Relaxed structures: ZnSiN2

Biaxial strain was applied to ZnSiN2 in the (0001) plane. Positive strain is tensile. Indices refer to the conventional cell of the ordered crystal (R3m). The atoms and the rest of the lattice relaxed, so that the only stress is the imposed one.

ZnSiN2 (R3m), +0.5% biaxial strain in the (0001) plane, relaxed in PBE (VASP):
{"group": "R3m", "cell": {"a": 3.101, "c": 15.652}, "sites": [["N", "3a", 0, 0, 0.0081], ["N", "3a", 0, 0, 0.4881], ["Si", "3a", 0, 0, 0.3821], ["Zn", "3a", 0, 0, 0.8717]]}

ZnSiN2 (R3m), +1% biaxial strain in the (0001) plane, relaxed in PBE (VASP):
{"group": "R3m", "cell": {"a": 3.116, "c": 15.616}, "sites": [["N", "3a", 0, 0, 0.0082], ["N", "3a", 0, 0, 0.4884], ["Si", "3a", 0, 0, 0.3821], ["Zn", "3a", 0, 0, 0.8713]]}

ZnSiN2 (R3m), +1.5% biaxial strain in the (0001) plane, relaxed in PBE (VASP):
{"group": "R3m", "cell": {"a": 3.132, "c": 15.58}, "sites": [["N", "3a", 0, 0, 0.0082], ["N", "3a", 0, 0, 0.4887], ["Si", "3a", 0, 0, 0.382], ["Zn", "3a", 0, 0, 0.871]]}

ZnSiN2 (R3m), +1.5% biaxial strain in the (0001) plane, other dimensions held, relaxed in PBE (VASP):
{"group": "R3m", "cell": {"a": 3.132, "c": 15.689}, "sites": [["N", "3a", 0, 0, 0.0084], ["N", "3a", 0, 0, 0.4884], ["Si", "3a", 0, 0, 0.3823], ["Zn", "3a", 0, 0, 0.8709]]}
